Relaxed structures: HfNaTeSe

In HfNaTeSe at 8 GPa, every Hf atom was replaced by Ti or Sn. Each began in the structure of HfNaTeSe, and the atoms and the lattice relaxed at 8 GPa within its symmetry.

TiNaTeSe (R3m), at 8 GPa, relaxed in PBEsol (VASP) (doubtful):
{"group": "R3m", "cell": {"a": 3.595, "c": 21.38}, "sites": [["Na", "3a", 0, 0, 0.0081], ["Se", "3a", 0, 0, 0.7583], ["Te", "3a", 0, 0, 0.2407], ["Ti", "3a", 0, 0, 0.4929]]}

SnNaTeSe (R3m), at 8 GPa, relaxed in PBEsol (VASP):
{"group": "R3m", "cell": {"a": 3.962, "c": 20.609}, "sites": [["Na", "3a", 0, 0, 0.0072], ["Se", "3a", 0, 0, 0.75], ["Sn", "3a", 0, 0, 0.4948], ["Te", "3a", 0, 0, 0.248]]}
